Relaxed structures: In4GaP5

Films of In4GaP5 with (100) faces were cut to different thicknesses. Each has the bulk's composition, and bare surfaces. Indices refer to the conventional cell of the ordered crystal (I-4m2). On the cubic axes of the simpler crystal in which Ga and In aren't told apart, (100) is of the type {110}. The in-plane lattice was held at the bulk's, and all atoms relaxed.

In4GaP5 (I-4m2), relaxed in HSE06:
{"group": "I-4m2", "cell": {"a": 4.107, "c": 29.149}, "sites": [["Ga", "2a", 0, 0, 0], ["In", "4e", 0, 0, 0.1986], ["In", "4e", 0, 0, 0.4043], ["P", "2d", 0, 0.5, 0.75], ["P", "4f", 0, 0.5, 0.1471], ["P", "4f", 0, 0.5, 0.544]]}

In4GaP5 (I-4m2), relaxed in PBEsol:
{"group": "I-4m2", "cell": {"a": 4.091, "c": 29.01}, "sites": [["Ga", "2a", 0, 0, 0], ["In", "4e", 0, 0, 0.1985], ["In", "4e", 0, 0, 0.4045], ["P", "2d", 0, 0.5, 0.75], ["P", "4f", 0, 0.5, 0.147], ["P", "4f", 0, 0.5, 0.5437]]}

In4GaP5 (I-4m2), relaxed in r2SCAN:
{"group": "I-4m2", "cell": {"a": 4.107, "c": 29.17}, "sites": [["Ga", "2a", 0, 0, 0], ["In", "4e", 0, 0, 0.1985], ["In", "4e", 0, 0, 0.4045], ["P", "2d", 0, 0.5, 0.75], ["P", "4f", 0, 0.5, 0.147], ["P", "4f", 0, 0.5, 0.5437]]}

In4GaP5 (I-4m2), relaxed in r2SCAN+D3(BJ):
{"group": "I-4m2", "cell": {"a": 4.088, "c": 29.044}, "sites": [["Ga", "2a", 0, 0, 0], ["In", "4e", 0, 0, 0.1985], ["In", "4e", 0, 0, 0.4045], ["P", "2d", 0, 0.5, 0.75], ["P", "4f", 0, 0.5, 0.1469], ["P", "4f", 0, 0.5, 0.5436]]}

The (100) surface of In4GaP5 (I-4m2), 4.1 Å film, relaxed in HSE06:
20
Lattice="4.1067 0 0 0 29.1485 0 0 0 15.0457" pbc="T T F"
P 0 4.174 6.227
P 0 10.015 6.226
P 0 21.669 6.21
P 0 27.579 6.308
P 0 15.665 6.43
In 2.053 3.072 7.134
In 2.053 8.969 7.208
In 2.053 20.604 7.172
Ga 2.053 14.762 7.269
In 2.053 26.519 7.264
Ga 0 0.188 7.776
In 0 11.945 7.782
In 0 23.543 7.838
In 0 6.03 7.874
In 0 17.646 7.912
P 2.053 1.09 8.616
P 2.053 13.005 8.737
P 2.053 7.095 8.836
P 2.053 18.749 8.818
P 2.053 24.59 8.819

The (100) surface of In4GaP5 (I-4m2), 4.1 Å film, relaxed in PBEsol:
20
Lattice="4.0912 0 0 0 29.0097 0 0 0 15.0457" pbc="T T F"
P 0 4.114 6.232
P 0 9.986 6.229
P 0 21.557 6.213
P 0 27.481 6.292
P 0 15.571 6.362
In 2.046 3.036 7.186
In 2.046 8.943 7.228
Ga 2.046 14.693 7.239
In 2.046 20.5 7.198
In 2.046 26.419 7.261
Ga 0 0.188 7.806
In 0 5.995 7.847
In 0 11.914 7.785
In 0 23.448 7.817
In 0 17.541 7.86
P 2.046 1.066 8.684
P 2.046 7.052 8.833
P 2.046 12.976 8.754
P 2.046 18.619 8.814
P 2.046 24.491 8.817

The (100) surface of In4GaP5 (I-4m2), 4.1 Å film, relaxed in r2SCAN:
20
Lattice="4.1071 0 0 0 29.1709 0 0 0 15.0457" pbc="T T F"
P 0 4.171 6.233
P 0 10.026 6.224
P 0 21.687 6.205
P 0 27.609 6.31
P 0 15.666 6.422
In 2.054 3.071 7.149
In 2.054 8.979 7.213
In 2.054 20.621 7.173
Ga 2.054 14.772 7.265
In 2.054 26.545 7.267
Ga 0 0.187 7.78
In 0 11.96 7.779
In 0 23.565 7.833
In 0 6.035 7.873
In 0 17.656 7.897
P 2.054 1.08 8.623
P 2.054 13.023 8.736
P 2.054 7.102 8.841
P 2.054 18.757 8.813
P 2.054 24.612 8.822

The (100) surface of In4GaP5 (I-4m2), 4.1 Å film, relaxed in r2SCAN+D3(BJ):
20
Lattice="4.0883 0 0 0 29.0439 0 0 0 15.0457" pbc="T T F"
P 0 4.161 6.216
P 0 9.985 6.21
P 0 21.597 6.193
P 0 27.489 6.295
P 0 15.598 6.42
In 2.044 3.057 7.139
In 2.044 8.936 7.209
In 2.044 20.529 7.17
Ga 2.044 14.704 7.269
In 2.044 26.425 7.263
Ga 0 0.182 7.777
In 0 11.903 7.783
In 0 23.458 7.837
In 0 6.008 7.875
In 0 17.579 7.907
P 2.044 1.076 8.626
P 2.044 12.967 8.751
P 2.044 18.683 8.829
P 2.044 24.507 8.835
P 2.044 7.075 8.853

The (100) surface of In4GaP5 (I-4m2), 6.1 Å film, relaxed in HSE06:
30
Lattice="4.1067 0 0 0 29.1485 0 0 0 17.0914" pbc="T T F"
P 0 4.327 6.248
P 0 10.286 6.248
P 0 21.875 6.248
P 0 15.832 6.307
P 0 27.894 6.373
In 2.053 3.016 6.809
In 2.053 8.975 6.811
In 2.053 20.565 6.808
In 2.053 26.553 6.843
Ga 2.053 14.759 6.899
P 2.053 1.138 8.546
In 0 5.558 8.546
P 2.053 7.101 8.546
In 0 11.513 8.546
P 2.053 13.058 8.546
In 0 17.155 8.546
P 2.053 18.692 8.546
In 0 23.107 8.546
P 2.053 24.648 8.546
Ga 0 28.954 8.546
Ga 2.053 14.759 10.192
In 2.053 26.553 10.248
In 2.053 3.016 10.282
In 2.053 8.975 10.28
In 2.053 20.565 10.283
P 0 27.894 10.718
P 0 4.327 10.843
P 0 10.286 10.844
P 0 15.832 10.785
P 0 21.875 10.844

The (100) surface of In4GaP5 (I-4m2), 6.1 Å film, relaxed in PBEsol:
30
Lattice="4.0912 0 0 0 29.0097 0 0 0 17.0914" pbc="T T F"
P 0 4.323 6.239
P 0 10.256 6.237
P 0 21.776 6.24
P 0 15.756 6.295
P 0 27.781 6.369
In 2.046 3.011 6.828
In 2.046 8.944 6.829
In 2.046 20.465 6.829
Ga 2.046 14.688 6.912
In 2.046 26.434 6.862
P 2.046 1.122 8.546
In 0 5.516 8.546
P 2.046 7.06 8.546
In 0 11.44 8.546
P 2.046 12.986 8.546
In 0 17.039 8.546
P 2.046 18.579 8.546
In 0 22.973 8.546
P 2.046 24.517 8.546
Ga 0 28.802 8.546
Ga 2.046 14.688 10.18
In 2.046 26.434 10.229
In 2.046 3.011 10.264
In 2.046 8.944 10.263
In 2.046 20.465 10.263
P 0 27.781 10.722
P 0 15.756 10.796
P 0 4.323 10.853
P 0 10.256 10.854
P 0 21.776 10.851

The (100) surface of In4GaP5 (I-4m2), 6.1 Å film, relaxed in r2SCAN:
30
Lattice="4.1071 0 0 0 29.1709 0 0 0 17.0914" pbc="T T F"
P 0 4.333 6.241
P 0 10.303 6.242
P 0 21.891 6.242
P 0 15.834 6.301
P 0 27.928 6.374
In 2.054 3.017 6.806
In 2.054 8.987 6.81
In 2.054 20.577 6.807
In 2.054 26.579 6.843
Ga 2.054 14.768 6.9
P 2.054 1.134 8.546
In 0 5.558 8.546
P 2.054 7.107 8.546
In 0 11.523 8.546
P 2.054 13.074 8.546
In 0 17.154 8.546
P 2.054 18.697 8.546
In 0 23.12 8.546
P 2.054 24.667 8.546
Ga 0 28.976 8.546
Ga 2.054 14.768 10.192
In 2.054 26.579 10.249
In 2.054 3.017 10.285
In 2.054 8.987 10.282
In 2.054 20.577 10.284
P 0 27.928 10.717
P 0 10.303 10.85
P 0 15.834 10.79
P 0 21.891 10.849
P 0 4.333 10.85

The (100) surface of In4GaP5 (I-4m2), 6.1 Å film, relaxed in r2SCAN+D3(BJ):
30
Lattice="4.0883 0 0 0 29.0439 0 0 0 17.0914" pbc="T T F"
P 0 4.321 6.237
P 0 10.265 6.238
P 0 21.802 6.239
P 0 15.768 6.297
P 0 27.814 6.371
In 2.044 3.001 6.804
In 2.044 8.944 6.808
In 2.044 20.483 6.806
In 2.044 26.46 6.841
Ga 2.044 14.701 6.897
P 2.044 1.13 8.546
In 0 5.527 8.546
P 2.044 7.076 8.546
In 0 11.467 8.546
P 2.044 13.018 8.546
In 0 17.072 8.546
P 2.044 18.615 8.546
In 0 23.012 8.546
P 2.044 24.559 8.546
Ga 0 28.847 8.546
Ga 2.044 14.701 10.194
In 2.044 3.001 10.288
In 2.044 8.944 10.283
In 2.044 20.483 10.286
In 2.044 26.46 10.25
P 0 27.814 10.72
P 0 15.768 10.794
P 0 4.321 10.854
P 0 10.265 10.853
P 0 21.802 10.853

The (100) surface of In4GaP5 (I-4m2), 8.2 Å film, relaxed in HSE06:
40
Lattice="4.1067 0 0 0 29.1485 0 0 0 19.1371" pbc="T T F"
P 0 4.327 6.23
P 0 21.858 6.162
P 0 10.29 6.257
P 0 15.779 6.3
P 0 27.932 6.366
In 2.053 3.074 6.926
In 2.053 20.616 6.876
In 2.053 9.042 6.966
Ga 2.053 14.778 7.017
In 2.053 26.642 6.967
In 0 23.2 8.337
In 0 5.658 8.41
In 0 11.618 8.438
In 0 17.252 8.392
Ga 0 29.054 8.451
P 2.053 1.2 8.6
P 2.053 7.161 8.633
P 2.053 18.755 8.563
P 2.053 24.7 8.551
P 2.053 13.123 8.673
P 0 15.774 10.537
P 0 21.735 10.504
P 0 27.697 10.464
P 0 4.181 10.574
P 0 10.125 10.586
In 2.053 2.678 10.745
Ga 2.053 14.48 10.686
In 2.053 20.232 10.727
In 2.053 26.192 10.7
In 2.053 8.626 10.8
Ga 0 0.203 12.12
In 0 12.068 12.17
In 0 17.648 12.211
In 0 23.616 12.171
In 0 6.042 12.261
P 2.053 1.205 12.837
P 2.053 13.358 12.771
P 2.053 18.901 12.907
P 2.053 24.865 12.881
P 2.053 7.283 12.975

The (100) surface of In4GaP5 (I-4m2), 8.2 Å film, relaxed in PBEsol:
40
Lattice="4.0912 0 0 0 29.0097 0 0 0 19.1371" pbc="T T F"
P 0 4.306 6.222
P 0 10.254 6.247
P 0 21.767 6.164
P 0 15.713 6.293
P 0 27.81 6.373
In 2.046 20.53 6.907
In 2.046 3.06 6.953
In 2.046 9.011 6.989
Ga 2.046 14.721 7.032
In 2.046 26.522 7.004
In 0 5.617 8.407
In 0 11.56 8.435
In 0 17.16 8.397
In 0 23.077 8.351
Ga 0 28.907 8.462
P 2.046 1.179 8.612
P 2.046 7.116 8.633
P 2.046 18.658 8.574
P 2.046 24.573 8.571
P 2.046 13.061 8.673
P 0 15.684 10.526
P 0 21.621 10.504
P 0 27.566 10.464
P 0 4.154 10.563
P 0 10.068 10.566
In 2.046 2.655 10.74
Ga 2.046 14.402 10.675
In 2.046 20.121 10.73
In 2.046 26.065 10.702
In 2.046 8.573 10.786
Ga 0 0.216 12.105
In 0 12.017 12.133
In 0 23.516 12.148
In 0 6.025 12.23
In 0 17.564 12.184
P 2.046 1.209 12.844
P 2.046 13.306 12.764
P 2.046 18.811 12.915
P 2.046 24.759 12.89
P 2.046 7.262 12.973

The (100) surface of In4GaP5 (I-4m2), 8.2 Å film, relaxed in r2SCAN:
40
Lattice="4.1071 0 0 0 29.1709 0 0 0 19.1371" pbc="T T F"
P 0 4.328 6.222
P 0 10.307 6.249
P 0 21.88 6.159
P 0 15.784 6.297
P 0 27.965 6.372
In 2.054 3.071 6.923
In 2.054 20.635 6.876
In 2.054 9.054 6.963
Ga 2.054 14.789 7.016
In 2.054 26.668 6.971
In 0 23.214 8.341
In 0 5.655 8.406
In 0 11.63 8.436
In 0 17.259 8.392
Ga 0 29.076 8.456
P 2.054 1.193 8.6
P 2.054 7.163 8.626
P 2.054 18.766 8.561
P 2.054 24.718 8.553
P 2.054 13.14 8.67
P 0 15.779 10.537
P 0 21.749 10.511
P 0 27.725 10.467
P 0 4.181 10.576
P 0 10.133 10.584
In 2.054 2.674 10.745
Ga 2.054 14.49 10.681
In 2.054 20.241 10.731
In 2.054 26.215 10.701
In 2.054 8.629 10.796
Ga 0 0.204 12.121
In 0 12.082 12.166
In 0 17.656 12.214
In 0 23.64 12.174
In 0 6.049 12.261
P 2.054 1.198 12.84
P 2.054 13.379 12.765
P 2.054 18.913 12.915
P 2.054 24.893 12.888
P 2.054 7.295 12.978

The (100) surface of In4GaP5 (I-4m2), 8.2 Å film, relaxed in r2SCAN+D3(BJ):
40
Lattice="4.0883 0 0 0 29.0439 0 0 0 19.1371" pbc="T T F"
P 0 4.318 6.219
P 0 21.787 6.151
P 0 10.269 6.251
P 0 15.711 6.295
P 0 27.853 6.364
In 2.044 3.058 6.925
In 2.044 20.54 6.876
In 2.044 9.014 6.971
Ga 2.044 14.719 7.021
In 2.044 26.553 6.968
In 0 23.109 8.335
In 0 5.628 8.409
In 0 11.576 8.442
In 0 17.177 8.391
Ga 0 28.949 8.452
P 2.044 1.19 8.602
P 2.044 7.133 8.637
P 2.044 18.682 8.564
P 2.044 24.612 8.552
P 2.044 13.083 8.681
P 0 15.712 10.535
P 0 21.655 10.5
P 0 27.605 10.456
P 0 4.16 10.573
P 0 10.09 10.585
In 2.044 2.655 10.746
Ga 2.044 14.427 10.685
In 2.044 20.15 10.728
In 2.044 26.098 10.695
In 2.044 8.588 10.802
Ga 0 0.197 12.116
In 0 12.031 12.169
In 0 17.58 12.212
In 0 23.536 12.166
In 0 6.018 12.261
P 2.044 1.189 12.842
P 2.044 13.331 12.773
P 2.044 18.84 12.918
P 2.044 24.791 12.886
P 2.044 7.265 12.986
